Relaxed structures: LiScS2

Biaxial strain was applied to LiScS2 in the (0001) plane. Positive strain is tensile. Indices refer to the conventional cell of the ordered crystal (R-3m). On the cubic axes of the simpler crystal in which Li and Sc aren't told apart, (0001) is of the type {111}. The atoms and the rest of the lattice relaxed, so that the only stress is the imposed one.

LiScS2 (R-3m), -1% biaxial strain in the (0001) plane, relaxed in PBEsol (Quantum ESPRESSO):
{"group": "R-3m", "cell": {"a": 3.61, "c": 18.086}, "sites": [["Li", "3a", 0, 0, 0], ["S", "6c", 0, 0, 0.2477], ["Sc", "3b", 0, 0, 0.5]]}

LiScS2 (R-3m), -2% biaxial strain in the (0001) plane, relaxed in PBEsol (Quantum ESPRESSO):
{"group": "R-3m", "cell": {"a": 3.573, "c": 18.195}, "sites": [["Li", "3a", 0, 0, 0], ["S", "6c", 0, 0, 0.248], ["Sc", "3b", 0, 0, 0.5]]}

LiScS2 (R-3m), -3% biaxial strain in the (0001) plane, relaxed in PBEsol (Quantum ESPRESSO):
{"group": "R-3m", "cell": {"a": 3.537, "c": 18.296}, "sites": [["Li", "3a", 0, 0, 0], ["S", "6c", 0, 0, 0.2483], ["Sc", "3b", 0, 0, 0.5]]}

LiScS2 (R-3m), -3% biaxial strain in the (0001) plane, other dimensions held, relaxed in PBEsol (Quantum ESPRESSO):
{"group": "R-3m", "cell": {"a": 3.537, "c": 17.981}, "sites": [["Li", "3a", 0, 0, 0], ["S", "6c", 0, 0, 0.2491], ["Sc", "3b", 0, 0, 0.5]]}
